Relaxed structures: Rb3OsO4

In Rb3OsO4, every O atom was replaced by S or Se. Each began in the structure of Rb3OsO4, and the atoms and the lattice relaxed within its symmetry.

Rb3OsO4 (I4/mmm), spin-polarized, relaxed in r2SCAN (VASP):
{"group": "I4/mmm", "cell": {"a": 6.564, "c": 7.437}, "sites": [["O", "8h", 0.1987, 0.1987, 0.5], ["Os", "2b", 0, 0, 0.5], ["Rb", "2a", 0, 0, 0], ["Rb", "4d", 0, 0.5, 0.25]]}

Rb3OsSe4 (I4/mmm), spin-polarized, unstable to distortion according to a learned potential, relaxed in r2SCAN (VASP) (doubtful):
{"group": "I4/mmm", "cell": {"a": 8.324, "c": 7.569}, "sites": [["Os", "2b", 0, 0, 0.5], ["Rb", "2a", 0, 0, 0], ["Rb", "4d", 0, 0.5, 0.25], ["Se", "8h", 0.2033, 0.2033, 0.5]]}
